Mg4As2BrCl (P2/m)

This crystal was derived from Mg2PBr (R-3m; itself made from MgS by substitution) by replacing P by As, then replacing 50% of the Br by Cl in an ordered pattern.

Method
We optimised the atoms and lattice with plane-wave PBE in Quantum ESPRESSO, keeping the symmetry. We then ran the hybrid HSE06@PBE (GPAW), r2SCAN (VASP) and all-electron LDA (FLEUR) on the result.

Computing times, on virtual CPUs of a shared server
Method | k-points | One run
PBE (Quantum ESPRESSO) | 4×6×4 | 3.6 min on 2 CPUs
LDA (FLEUR) | 4×6×4 | not given
r2SCAN (VASP) | 4×6×4 | not given
HSE06@PBE (GPAW) | 2×4×2 | not given
One run is the wall time to compute the 8-atom cell from scratch, at fixed geometry with those k-points, plus any analysis of its bands, orbitals and charges, which differs between methods.

A machine-learned potential finds that this structure, once disturbed, distorts and gains at least 10 meV per atom. The formation energy's elemental references include the Br2 molecule. A review of the runs doubts the volume per atom, band gap and formation energy, as the cell's symmetry or starting geometry may have kept it from a lower structure.

Structure
The crystal is monoclinic (P2/m). Its primitive cell in POSCAR format:
Mg4As2BrCl
1.0
0 -6.4428 2.2569
-4.0488 0 0
0 -0.0643 -6.9492
Mg As Cl Br
4 2 1 1
Direct
0.8061 0.5 0.775
0.8061 0 0.2719
0.1939 0 0.7281
0.1939 0.5 0.225
0 0 0
0 0.5 0.5
0.5 0.5 0
0.5 0 0.5

Stability
At 0 K, local-orbital PBE in the program SIESTA finds it unstable, with imaginary vibration at the zone centre (down to 63i cm⁻¹).

Properties
Property | Method and value
Band gap (eV) | PBE gives 0.65, HSE06@PBE gives 1.33, r2SCAN gives 1.14, LDA gives 0.49
Formation energy (eV/atom) | PBE gives −0.924
Volume per atom (Å³) | PBE gives 22.73

In PBE the gap is nearly direct; the valence edge is mainly As p; the conduction edge is mainly Mg s. The machine-learned potential PET-OMat-S has no result, as it relaxes the crystal to another structure.